Relaxed structures: HfVO4

Films of HfVO4 were cut with (001) or (010) faces. Each has the bulk's composition, and bare surfaces. Indices refer to the conventional cell of the ordered crystal (P21/c). The in-plane lattice was held at the bulk's, and all atoms relaxed.

HfVO4 (P21/c), spin-polarized, relaxed in r2SCAN:
{"group": "P2_1/c", "cell": {"a": 4.88, "b": 5.221, "c": 10.046, "beta": 94.49}, "sites": [["Hf", "4e", 0.4573, 0.1745, 0.8516], ["O", "4e", 0.1635, 0.1606, 0.4651], ["O", "4e", 0.2066, 0.0587, 0.2222], ["O", "4e", 0.2854, 0.5397, 0.1956], ["O", "4e", 0.3127, 0.6647, 0.4508], ["V", "4e", 0.0377, 0.6399, 0.8788]]}

HfVO4 (P21/c), spin-polarized, relaxed in PBEsol:
{"group": "P2_1/c", "cell": {"a": 4.926, "b": 5.139, "c": 9.722, "beta": 91.04}, "sites": [["Hf", "4e", 0.4544, 0.162, 0.8583], ["O", "4e", 0.1642, 0.1528, 0.4736], ["O", "4e", 0.2277, 0.0868, 0.2216], ["O", "4e", 0.2454, 0.5875, 0.2181], ["O", "4e", 0.3192, 0.6712, 0.4615], ["V", "4e", 0.0457, 0.644, 0.8642]]}

The (001) surface of HfVO4 (P21/c), 14.6 Å film, spin-polarized, relaxed in r2SCAN:
36
Lattice="4.8792 0 0 0 5.2212 0 0 0 27.0667" pbc="T T F"
O 0.955 2.148 6.327
O 0.516 4.671 6.441
V 0.213 3.244 7.381
Hf 1.811 0.681 7.519
O 3.46 2.729 7.708
O 3.38 0.026 8.56
O 1.008 1.936 8.826
O 0.982 4.43 8.765
Hf 2.622 3.51 9.703
V 4.667 0.638 9.97
O 3.545 1.827 10.566
O 4.024 4.39 10.865
O 1.135 0.524 11.242
O 1.532 3.222 11.327
Hf 2.318 1.7 12.479
V 0.333 4.323 12.48
O 3.798 0.389 13.24
O 3.833 2.986 13.258
O 1.305 0.376 13.808
O 1.34 2.999 13.826
V 4.804 1.713 14.587
Hf 2.82 4.31 14.588
O 3.605 0.611 15.74
O 4.003 3.134 15.824
O 1.114 1.78 16.201
O 1.593 4.437 16.501
V 0.471 3.248 17.096
Hf 2.516 0.899 17.363
O 4.13 4.547 18.241
O 4.156 1.82 18.302
O 1.757 2.637 18.507
O 1.678 0.118 19.358
Hf 3.326 3.292 19.548
V 0.045 0.633 19.686
O 4.622 2.06 20.626
O 4.183 4.758 20.74

The (001) surface of HfVO4 (P21/c), 14.6 Å film, spin-polarized, relaxed in PBEsol:
36
Lattice="4.9255 0 0 0 5.1387 0 0 0 27.0667" pbc="T T F"
O 0.922 2.273 6.483
O 0.555 4.792 6.564
V 0.129 3.382 7.493
Hf 1.888 0.842 7.627
O 3.393 2.51 7.831
O 3.512 4.99 8.527
O 1.057 4.458 8.879
O 0.965 1.939 9.001
Hf 2.66 3.377 9.663
V 4.698 0.551 9.967
O 3.437 1.641 10.585
O 4.139 4.181 10.869
O 0.994 0.56 11.35
O 1.626 3.247 11.415
Hf 2.343 1.638 12.466
V 0.335 4.218 12.486
O 3.851 0.338 13.236
O 3.895 2.89 13.251
O 1.291 0.32 13.816
O 1.335 2.908 13.831
V 4.852 1.648 14.58
Hf 2.843 4.208 14.601
O 3.561 0.678 15.652
O 4.193 3.129 15.716
O 1.047 1.612 16.197
O 1.75 4.21 16.482
V 0.488 3.12 17.1
Hf 2.527 0.807 17.404
O 4.222 4.508 18.066
O 4.13 1.889 18.187
O 1.674 2.421 18.539
O 1.794 5.079 19.235
Hf 3.299 3.411 19.44
V 0.132 0.813 19.574
O 4.632 2.223 20.503
O 4.264 4.842 20.583

The (010) surface of HfVO4 (P21/c), 7.7 Å film, spin-polarized, relaxed in r2SCAN:
36
Lattice="10.0385 -0.2932 0 -0.2396 4.8757 0 0 0 19.8982" pbc="T T F"
O 7.085 0.3 6.17
O 2.609 0.175 6.54
O 4.653 2.42 6.579
O 1.186 2.803 6.578
O 9.975 -0.037 6.871
V 8.07 4.452 7.099
Hf 2.853 2.028 7.254
O 7.988 2.736 7.322
Hf 6.13 1.615 7.487
V 1.158 4.298 7.514
O 5.075 0.414 8.721
O 7.834 0.416 8.67
O 1.951 0.94 8.834
O 2.614 3.436 8.751
O 6.363 2.827 9.132
O 0.085 3.411 9.096
Hf 8.378 2.246 9.628
V 3.572 0.093 9.861
V 6.227 4.489 10.037
Hf 1.421 2.337 10.27
O 9.714 1.171 10.802
O 3.436 1.756 10.766
O 7.185 1.146 11.147
O 7.848 3.642 11.064
O 1.965 4.167 11.228
O 4.724 4.169 11.177
V 8.641 0.284 12.384
Hf 3.669 2.967 12.411
O 1.811 1.846 12.576
Hf 6.946 2.555 12.644
V 1.729 0.131 12.799
O -0.176 4.619 13.028
O 8.613 1.779 13.32
O 5.146 2.162 13.319
O 7.19 4.408 13.358
O 2.714 4.282 13.728

The (010) surface of HfVO4 (P21/c), 7.7 Å film, spin-polarized, relaxed in PBEsol (doubtful):
36
Lattice="9.7224 -0.0016 0 -0.0889 4.9247 0 0 0 19.8982" pbc="T T F"
O 7.011 0.56 6.102
O 4.594 2.555 6.404
O 2.683 0.119 6.647
O 1.384 2.761 6.79
O 0.075 0.222 6.959
V 8.055 4.751 7.133
O 7.943 3.005 7.339
Hf 3.056 1.919 7.436
Hf 6.11 1.929 7.377
V 1.424 4.281 7.634
O 7.533 0.72 8.636
O 4.81 0.818 8.602
O 2.841 3.427 8.886
O 2.027 0.871 9.001
O 6.125 3.247 8.966
O 0.225 3.461 9.17
Hf 8.16 2.593 9.579
V 5.97 4.853 9.895
V 3.664 0.07 10.003
Hf 1.473 2.33 10.319
O 9.408 1.462 10.728
O 3.508 1.676 10.932
O 7.606 4.052 10.897
O 6.793 1.496 11.012
O 4.823 4.105 11.296
O 2.101 4.204 11.262
V 8.21 0.642 12.264
Hf 3.523 2.994 12.522
Hf 6.577 3.004 12.462
O 1.691 1.918 12.559
V 1.579 0.173 12.765
O 9.559 4.701 12.939
O 8.249 2.162 13.109
O 6.951 4.804 13.251
O 5.039 2.368 13.495
O 2.622 4.363 13.796
